Au2Ga2S3Se (P3m1)

Au2Ga2S3Se was built from In2Ga2S3Se (P3m1; itself made from GaS by substitution) by replacing In by Au.

The geometry is from PBE+D3(BJ) (VASP, 450 eV cutoff) under symmetry constraints.

Computing times, on virtual CPUs of a shared server
Method | k-points | One run
PBE+D3(BJ) (VASP) | 11×11×2 | 2.3 min on 1 CPU
One run is the wall time to compute the 8-atom cell from scratch, at fixed geometry with those k-points, plus any analysis of its bands, orbitals and charges, which differs between methods.

The cell's proportions changed by 70% as it relaxed. A machine-learned potential finds that this structure, once disturbed, distorts and gains at least 116 meV per atom. The formation energy's elemental references include the S8 molecule.

Formation energy (eV/atom): PBE+D3(BJ) gives −0.177
Volume per atom (Å³): PBE+D3(BJ) gives 21.65

It has no band gap in PBE+D3(BJ).

{"space_group": "P3m1 (No. 156)", "abc_angstrom": [4.307, 4.307, 10.782], "angles": [90, 90, 120], "sites": [["S", "1a", 0, 0, 0.1009], ["S", "1b", 0.3333, 0.6667, 0.6006], ["S", "1a", 0, 0, 0.3969], ["Ga", "1a", 0, 0, 0.6287], ["Ga", "1b", 0.3333, 0.6667, 0.1387], ["Se", "1b", 0.3333, 0.6667, 0.8949], ["Au", "1b", 0.3333, 0.6667, 0.3725], ["Au", "1a", 0, 0, 0.8668]]}